Trigonal Ta8C3N5 from first principles

This crystal was modelled from Mo8C3N5 (P3m1; itself made from MoN by substitution) by replacing Mo by Ta.

How was it computed?
Structure relaxed by PBEsol in the program VASP. Relaxed separately: the machine-learned potential PET-MAD-S 1.6.

Computing times, on virtual CPUs of a shared server
Method | k-points | One run
PBEsol (VASP) | 12×12×1 | 3.7 min on 2 CPUs
rSCAN (VASP) | 12×12×1 | 25 min on 4 CPUs
PET-MAD-S 1.6 | n/a | under 1 s on 1 CPU
One run is the wall time to compute the 16-atom cell from scratch, at fixed geometry with those k-points, plus any analysis of its bands, orbitals and charges, which differs between methods.

The density of states is a broadened average over interpolated bands, and can be 20% or more from the value at the Fermi level itself. The formation energy's elemental references include diamond-cubic C.

Where are the atoms?
The crystal is trigonal (P3m1). Its primitive cell in extended XYZ format, in Å:
16
Lattice="0 -2.5676 1.4824 0 2.5676 1.4824 -23.0051 0 0" pbc="T T T"
C -7.171 0 0
C -10.092 0 0
C -12.932 -0.856 1.482
N -4.284 -0.856 1.482
N -1.474 -0.856 1.482
N -15.816 -0.856 1.482
N -18.721 0 0
N -21.534 0 0
Ta -2.881 0.856 1.482
Ta -8.635 0.856 1.482
Ta -5.773 0.856 1.482
Ta -0.004 0.856 1.482
Ta -14.354 0.856 1.482
Ta -20.127 0.856 1.482
Ta -17.243 0.856 1.482
Ta -11.496 0.856 1.482

What does the calculation predict?
Formation energy (eV/atom): PBEsol gives −0.859, PET-MAD-S 1.6 gives −0.865
Volume per atom (Å³): PBEsol gives 10.95, PET-MAD-S 1.6 gives 11.11
Bulk modulus (GPa): PET-MAD-S 1.6 gives 256
Density of states within 0.4 eV of E_F (states/eV per atom): PBEsol gives 0.41

It has no band gap in PBEsol, and the states at the Fermi level are mainly Ta d.

What is known of its stability?
At 0 K, PET-MAD-S 1.6 finds it unstable, with imaginary vibration in a supercell of 64 atoms (down to 76i cm⁻¹).